Computed properties of PtRuGeSi (Pmn21)

PtRuGeSi was modelled from PtPdGeSi (Pmn21; itself made from PtSi by substitution) by replacing Pd by Ru.

The geometry is from PBE (VASP, 500 eV cutoff) under symmetry constraints. Values from the machine-learned potential MACE-MPA-0 follow a separate relaxation.

Computing times, on virtual CPUs of a shared server
Method | k-points | One run
PBE (VASP) | 10×6×6 | 2.8 min on 2 CPUs
r2SCAN (VASP) | 10×6×6 | 5.3 min on 4 CPUs
MACE-MPA-0 | n/a | under 1 s on 1 CPU
One run is the wall time to compute the 8-atom cell from scratch, at fixed geometry with those k-points, plus any analysis of its bands, orbitals and charges, which differs between methods.

The crystal is orthorhombic (Pmn21). Its primitive cell in POSCAR format:
PtRuGeSi
1.0
0 3.2684 0
0 0 5.7007
6.4841 0 0
Si Ge Ru Pt
2 2 2 2
Direct
0.5 0.0639 0.937
0 0.9361 0.437
0 0.4383 0.0589
0.5 0.5617 0.5589
0 0.2469 0.7041
0.5 0.7531 0.2041
0.5 0.2367 0.2999
0 0.7633 0.7999

Property | PBE | MACE-MPA-0
Formation energy (eV/atom) | −0.514 | −0.559
Volume per atom (Å³) | 15.10 | 15.24
Bulk modulus (GPa) | n/a | 174

It has no band gap in PBE.

At 0 K, MACE-MPA-0 finds no imaginary vibration in a supercell of 16 atoms.